Relaxed structures: Hf3Nb2Ga3

One point defect at a time was put into Hf3Nb2Ga3: Nb-on-Ga antisite; Nb vacancy; Hf-on-Nb antisite. The perfect cell has 32 atoms. Its lattice was held, and the atoms relaxed.

Hf3Nb2Ga3 (P63/mcm), relaxed in LDA (Quantum ESPRESSO):
{"group": "P6_3/mcm", "cell": {"a": 7.777, "c": 5.342}, "sites": [["Ga", "6g", 0, 0.3965, 0.25], ["Hf", "6g", 0, 0.2459, 0.75], ["Nb", "4d", "1/3", "2/3", 0]]}

A neutral Nb-on-Ga antisite in Hf3Nb2Ga3 (P63/mcm), 32-atom cell, relaxed in LDA (Quantum ESPRESSO):
{"group": "Amm2", "cell": {"a": 10.684, "b": 13.471, "c": 7.777}, "sites": [["Ga", "2b", 0.5, 0, 0.393], ["Ga", "4c", 0.243, 0, 0.6], ["Ga", "4d", 0, 0.1989, 0.802], ["Ga", "4e", 0.5, 0.1988, 0.7986], ["Ga", "8f", 0.2523, 0.1983, 0.1954], ["Hf", "2a", 0, 0, 0.7898], ["Hf", "2b", 0.5, 0, 0.7476], ["Hf", "4c", 0.2507, 0, 0.2402], ["Hf", "4d", 0, 0.1209, 0.1307], ["Hf", "4e", 0.5, 0.123, 0.1186], ["Hf", "8f", 0.2502, 0.1243, 0.8737], ["Nb", "2a", 0, 0, 0.4377], ["Nb", "8f", 0.1255, 0.1672, 0.4963], ["Nb", "8f", 0.3758, 0.1657, 0.4975]]}

A neutral Nb vacancy in Hf3Nb2Ga3 (P63/mcm), 32-atom cell, relaxed in LDA (Quantum ESPRESSO):
{"group": "P312", "cell": {"a": 7.777, "c": 10.684}, "sites": [["Ga", "6l", 0.328, 0.0653, 0.8792], ["Ga", "6l", 0.3324, 0.0622, 0.3736], ["Hf", "6l", 0.0866, 0.4203, 0.6248], ["Hf", "6l", 0.0894, 0.4266, 0.126], ["Nb", "1b", 0, 0, 0.5], ["Nb", "1e", "2/3", "1/3", 0], ["Nb", "1f", "2/3", "1/3", 0.5], ["Nb", "2g", 0, 0, 0.2458], ["Nb", "2i", "2/3", "1/3", 0.2501]]}

A neutral Hf-on-Nb antisite in Hf3Nb2Ga3 (P63/mcm), 32-atom cell, relaxed in LDA (Quantum ESPRESSO):
{"group": "P312", "cell": {"a": 7.777, "c": 10.684}, "sites": [["Ga", "6l", 0.3336, 0.0629, 0.3758], ["Ga", "6l", 0.3352, 0.0633, 0.8729], ["Hf", "1a", 0, 0, 0], ["Hf", "6l", 0.0878, 0.4213, 0.6248], ["Hf", "6l", 0.0887, 0.4226, 0.126], ["Nb", "1b", 0, 0, 0.5], ["Nb", "1e", "2/3", "1/3", 0], ["Nb", "1f", "2/3", "1/3", 0.5], ["Nb", "2g", 0, 0, 0.2532], ["Nb", "2i", "2/3", "1/3", 0.2508]]}
